Relaxed structures: RhCoCu2Al6

Films of RhCoCu2Al6 with (11-20) faces were cut to different thicknesses. Each has the bulk's composition, and bare surfaces. The in-plane lattice was held at the bulk's, and all atoms relaxed.

The (11-20) surface of RhCoCu2Al6 (P3m1), 4.1 Å film, relaxed in r2SCAN:
20
Lattice="10.0581 0 0 0 7.0543 0 0 0 15.0332" pbc="T T F"
Al 10.043 5.89 6.411
Al 1.757 1.178 6.527
Rh 4.258 1.168 6.492
Cu 9.356 1.257 6.482
Cu 0.7 3.49 6.489
Al 5.045 5.796 6.474
Al 6.808 1.288 6.644
Al 3.294 3.457 6.637
Al 8.253 3.551 6.551
Co 5.805 3.492 6.682
Al 6.808 4.815 8.39
Al 3.294 6.984 8.397
Co 5.805 7.02 8.351
Al 8.253 0.024 8.482
Al 1.757 4.705 8.506
Rh 4.258 4.695 8.541
Cu 0.7 7.017 8.544
Al 5.045 2.269 8.559
Al 10.043 2.363 8.622
Cu 9.356 4.785 8.551

The (11-20) surface of RhCoCu2Al6 (P3m1), 4.1 Å film, relaxed in PBEsol:
20
Lattice="10.0451 0 0 0 7.043 0 0 0 15.0332" pbc="T T F"
Al 5.05 5.791 6.447
Al 10.028 5.882 6.393
Al 1.76 1.169 6.518
Rh 4.258 1.17 6.517
Cu 9.347 1.26 6.49
Cu 0.692 3.48 6.495
Al 8.232 3.553 6.535
Al 6.803 1.28 6.622
Al 3.282 3.453 6.616
Co 5.795 3.481 6.693
Co 5.795 7.003 8.34
Al 6.803 4.801 8.411
Al 3.282 6.974 8.417
Al 8.232 0.031 8.498
Al 1.76 4.691 8.515
Rh 4.258 4.691 8.516
Cu 9.347 4.782 8.543
Cu 0.692 7.002 8.538
Al 5.05 2.269 8.586
Al 10.028 2.361 8.641

The (11-20) surface of RhCoCu2Al6 (P3m1), 6.1 Å film, relaxed in r2SCAN:
30
Lattice="10.0581 0 0 0 7.0543 0 0 0 17.0663" pbc="T T F"
Al 10.035 5.885 6.365
Al 1.78 1.185 6.474
Rh 4.271 1.156 6.543
Cu 9.345 1.21 6.518
Cu 0.66 3.51 6.506
Al 8.195 3.564 6.468
Al 5.208 5.844 6.521
Al 6.796 1.264 6.644
Al 3.287 3.468 6.552
Co 5.804 3.509 6.59
Al 3.301 0.03 8.533
Al 5.058 2.337 8.533
Al 10.043 2.361 8.533
Al 1.75 4.708 8.533
Rh 4.195 4.724 8.533
Al 6.755 4.654 8.533
Cu 9.313 4.758 8.533
Cu 0.701 7.01 8.533
Co 5.855 7.037 8.533
Al 8.225 7.007 8.533
Al 6.796 1.264 10.423
Rh 4.271 1.156 10.523
Cu 9.345 1.21 10.548
Al 3.287 3.468 10.514
Co 5.804 3.509 10.476
Al 5.208 5.844 10.545
Al 1.78 1.185 10.592
Cu 0.66 3.51 10.561
Al 8.195 3.564 10.598
Al 10.035 5.885 10.702

The (11-20) surface of RhCoCu2Al6 (P3m1), 6.1 Å film, relaxed in PBEsol:
30
Lattice="10.0451 0 0 0 7.043 0 0 0 17.0663" pbc="T T F"
Al 10.021 5.875 6.354
Al 1.784 1.172 6.468
Rh 4.27 1.154 6.547
Cu 9.335 1.214 6.513
Cu 0.661 3.499 6.503
Al 3.283 3.465 6.546
Al 8.181 3.567 6.459
Al 5.191 5.838 6.51
Al 6.789 1.261 6.636
Co 5.792 3.503 6.601
Al 3.291 0.029 8.533
Al 5.05 2.331 8.533
Al 10.027 2.356 8.533
Al 6.753 4.647 8.533
Al 1.752 4.698 8.533
Rh 4.198 4.719 8.533
Cu 9.31 4.752 8.533
Cu 0.692 6.995 8.533
Co 5.843 7.021 8.533
Al 8.214 7 8.533
Al 6.789 1.261 10.43
Rh 4.27 1.154 10.519
Al 3.283 3.465 10.521
Co 5.792 3.503 10.466
Al 1.784 1.172 10.598
Cu 9.335 1.214 10.553
Cu 0.661 3.499 10.563
Al 8.181 3.567 10.607
Al 5.191 5.838 10.557
Al 10.021 5.875 10.712

The (11-20) surface of RhCoCu2Al6 (P3m1), 8.1 Å film, relaxed in r2SCAN:
40
Lattice="10.0581 0 0 0 7.0543 0 0 0 19.0995" pbc="T T F"
Al 10.028 5.888 6.39
Al 1.782 1.156 6.466
Cu 9.337 1.212 6.503
Al 3.305 3.42 6.547
Cu 0.66 3.504 6.484
Al 8.181 3.588 6.473
Al 5.277 5.839 6.475
Rh 4.276 1.122 6.559
Al 6.787 1.285 6.628
Co 5.799 3.502 6.596
Al 1.766 4.719 8.45
Al 10.046 2.361 8.498
Rh 4.213 4.74 8.482
Co 5.839 7.049 8.517
Al 8.2 7.023 8.483
Al 3.296 0.043 8.562
Al 5.093 2.351 8.574
Al 6.751 4.67 8.563
Cu 9.303 4.737 8.57
Cu 0.7 7.037 8.57
Al 6.751 1.143 10.536
Cu 9.303 1.21 10.53
Cu 0.7 3.509 10.529
Al 3.296 3.57 10.537
Al 5.093 5.878 10.525
Al 1.766 1.192 10.65
Rh 4.213 1.213 10.617
Co 5.839 3.522 10.583
Al 8.2 3.496 10.616
Al 10.046 5.888 10.601
Rh 4.276 4.649 12.54
Al 6.787 4.812 12.471
Co 5.799 7.029 12.504
Al 8.181 0.061 12.626
Al 5.277 2.312 12.625
Al 1.782 4.683 12.634
Cu 9.337 4.739 12.597
Al 3.305 6.947 12.552
Cu 0.66 7.031 12.616
Al 10.028 2.36 12.71

The (11-20) surface of RhCoCu2Al6 (P3m1), 8.1 Å film, relaxed in PBEsol:
40
Lattice="10.0451 0 0 0 7.043 0 0 0 19.0995" pbc="T T F"
Al 10.015 5.876 6.377
Al 1.787 1.143 6.461
Cu 9.328 1.214 6.498
Al 3.297 3.421 6.541
Cu 0.662 3.493 6.48
Al 8.171 3.592 6.468
Al 5.248 5.835 6.467
Rh 4.279 1.129 6.565
Al 6.783 1.285 6.62
Co 5.786 3.499 6.608
Al 10.033 2.355 8.497
Al 1.766 4.708 8.454
Rh 4.212 4.73 8.487
Co 5.827 7.033 8.516
Al 8.191 7.013 8.484
Al 3.286 0.041 8.559
Al 5.085 2.346 8.579
Al 6.749 4.661 8.567
Cu 9.298 4.73 8.568
Cu 0.693 7.021 8.565
Al 6.749 1.14 10.533
Cu 9.298 1.209 10.531
Cu 0.693 3.5 10.534
Al 3.286 3.562 10.541
Al 5.085 5.867 10.521
Al 1.766 1.187 10.645
Rh 4.212 1.209 10.613
Co 5.827 3.512 10.584
Al 8.191 3.492 10.616
Al 10.033 5.877 10.602
Rh 4.279 4.65 12.534
Al 6.783 4.806 12.479
Co 5.786 7.02 12.492
Al 8.171 0.07 12.631
Al 5.248 2.313 12.632
Al 1.787 4.665 12.639
Cu 9.328 4.735 12.602
Al 3.297 6.942 12.559
Cu 0.662 7.015 12.619
Al 10.015 2.354 12.722
